Relaxed structures: CuBC4N4

In CuBC4N4, one B atom in 4 was replaced by Cl, As or Se. All runs used one cell of 40 atoms, in which the atoms and the lattice relaxed.

As substituting for B in CuBC4N4 (P-43m), 1 in 4, relaxed in HSE06:
{"group": "Fmm2", "cell": {"a": 15.348, "b": 16.32, "c": 10.606}, "sites": [["As", "4a", 0, 0, 0.5535], ["B", "4a", 0, 0, 0.9953], ["B", "8b", 0.25, 0.25, 0.0102], ["C", "8c", 0, 0.0772, 0.0851], ["C", "8c", 0, 0.13, 0.5539], ["C", "8d", 0.0838, 0, 0.908], ["C", "8d", 0.0913, 0, 0.4281], ["C", "16e", 0.1664, 0.2475, 0.4226], ["C", "16e", 0.2482, 0.168, 0.0918], ["Cu", "8c", 0, 0.2322, 0.2564], ["Cu", "8d", 0.2484, 0, 0.2376], ["N", "8c", 0, 0.1298, 0.1568], ["N", "8c", 0, 0.1843, 0.6236], ["N", "8d", 0.1434, 0, 0.8428], ["N", "8d", 0.1483, 0, 0.358], ["N", "16e", 0.1063, 0.2438, 0.3586], ["N", "16e", 0.2472, 0.1057, 0.1423]]}

As substituting for B in CuBC4N4 (P-43m), 1 in 4, relaxed in PBEsol:
{"group": "Fmm2", "cell": {"a": 15.126, "b": 16.127, "c": 10.471}, "sites": [["As", "4a", 0, 0, 0.5528], ["B", "4a", 0, 0, 0.9951], ["B", "8b", 0.25, 0.25, 0.0117], ["C", "8c", 0, 0.0779, 0.0859], ["C", "8c", 0, 0.1312, 0.5533], ["C", "8d", 0.0846, 0, 0.9065], ["C", "8d", 0.0922, 0, 0.4255], ["C", "16e", 0.1654, 0.247, 0.4231], ["C", "16e", 0.2479, 0.1669, 0.0934], ["Cu", "8c", 0, 0.2316, 0.2565], ["Cu", "8d", 0.2485, 0, 0.2373], ["N", "8c", 0, 0.1317, 0.1593], ["N", "8c", 0, 0.1847, 0.6285], ["N", "8d", 0.1455, 0, 0.8391], ["N", "8d", 0.1507, 0, 0.3536], ["N", "16e", 0.1037, 0.2425, 0.3576], ["N", "16e", 0.2471, 0.1025, 0.143]]}

As substituting for B in CuBC4N4 (P-43m), 1 in 4, relaxed in r2SCAN:
{"group": "Fmm2", "cell": {"a": 15.166, "b": 16.222, "c": 10.464}, "sites": [["As", "4a", 0, 0, 0.5542], ["B", "4a", 0, 0, 0.9957], ["B", "8b", 0.25, 0.25, 0.0117], ["C", "8c", 0, 0.0776, 0.0867], ["C", "8c", 0, 0.1307, 0.5528], ["C", "8d", 0.0846, 0, 0.907], ["C", "8d", 0.0924, 0, 0.4276], ["C", "16e", 0.1656, 0.2476, 0.4227], ["C", "16e", 0.2481, 0.1672, 0.0937], ["Cu", "8c", 0, 0.232, 0.2557], ["Cu", "8d", 0.2481, 0, 0.2365], ["N", "8c", 0, 0.1305, 0.1602], ["N", "8c", 0, 0.1851, 0.6248], ["N", "8d", 0.1449, 0, 0.84], ["N", "8d", 0.1501, 0, 0.3557], ["N", "16e", 0.1048, 0.2439, 0.3569], ["N", "16e", 0.2469, 0.1034, 0.1425]]}

As substituting for B in CuBC4N4 (P-43m), 1 in 4, relaxed in r2SCAN+D3(BJ)-ATM:
{"group": "Fmm2", "cell": {"a": 15.094, "b": 16.213, "c": 10.41}, "sites": [["As", "4a", 0, 0, 0.5559], ["B", "4a", 0, 0, 0.9964], ["B", "8b", 0.25, 0.25, 0.0124], ["C", "8c", 0, 0.0775, 0.0876], ["C", "8c", 0, 0.1304, 0.5519], ["C", "8d", 0.0848, 0, 0.9074], ["C", "8d", 0.0926, 0, 0.4288], ["C", "16e", 0.1655, 0.2481, 0.4228], ["C", "16e", 0.2482, 0.1672, 0.0943], ["Cu", "8c", 0, 0.2324, 0.2548], ["Cu", "8d", 0.2478, 0, 0.2359], ["N", "8c", 0, 0.1305, 0.1613], ["N", "8c", 0, 0.1856, 0.6226], ["N", "8d", 0.1452, 0, 0.8396], ["N", "8d", 0.1501, 0, 0.3557], ["N", "16e", 0.1048, 0.2449, 0.356], ["N", "16e", 0.2468, 0.1032, 0.1425]]}
